Crystal record: ZrSc5Fe4Cu2 (I4/mmm)

ZrSc5Fe4Cu2 was built from Hf3Fe2Cu (P4/mmm) by replacing Hf by Sc, then replacing 16.7% of the Sc by Zr in an ordered pattern.

VASP relaxed the cell in r2SCAN, with PBE PAW potentials (Sc_sv, Fe, Cu, Zr_sv), a 500 eV cutoff, Gaussian smearing of 0.1 eV. A copy was also relaxed with PBEsol (VASP) and the machine-learned potential SevenNet-0.

Computing times, on virtual CPUs of a shared Intel Xeon server
Method | k-points | One run
r2SCAN (VASP) | 8×8×8 | 2.8 min on 16 CPUs
PBEsol (VASP) | 8×8×8 | 2.6 min on 8 CPUs
SevenNet-0 | n/a | under 1 s on 1 CPU
One run is the wall time to compute the 12-atom cell from scratch, at fixed geometry with those k-points, plus any analysis of its bands, orbitals and charges, which differs between methods.

The properties listed below are for a state with no moment on Fe. The density of states is a broadened average over interpolated bands, and can be 20% or more from the value at the Fermi level itself. A review of the runs doubts the density of states, as the average over energy may be far from the value at the Fermi level itself, and can even change the other way.

The crystal is tetragonal (I4/mmm). Its primitive cell in extended XYZ format, in Å:
12
Lattice="-3.1456 3.1456 0 -3.1456 -3.1456 0 3.1456 0 9.5545" pbc="T T T"
Fe -1.573 -1.573 1.567
Fe -1.573 1.573 1.567
Fe -1.573 -1.573 7.987
Fe -1.573 1.573 7.987
Cu -1.573 -1.573 4.777
Cu -1.573 1.573 4.777
Zr 0 0 0
Sc -3.146 0 0
Sc 0 0 3.063
Sc -3.146 0 3.031
Sc 0 0 6.523
Sc -3.146 0 6.492

Method | Formation energy (eV/atom) | Volume per atom (Å³) | Density of states within 0.4 eV of E_F (states/eV per atom)
r2SCAN | −0.039 | 15.76 | 0.57
PBEsol | −0.202 | 15.28 | 0.83
SevenNet-0 | −0.261 | 16.08 | n/a

It has no band gap in r2SCAN, and the states at the Fermi level are mainly Fe d and Sc d.

At 0 K, SevenNet-0 finds almost no stiffness against one strain. Its r2SCAN energy of mixing from Sc3Fe2Cu and Zr3Fe2Cu in the P4/mmm structure is −41 meV/atom.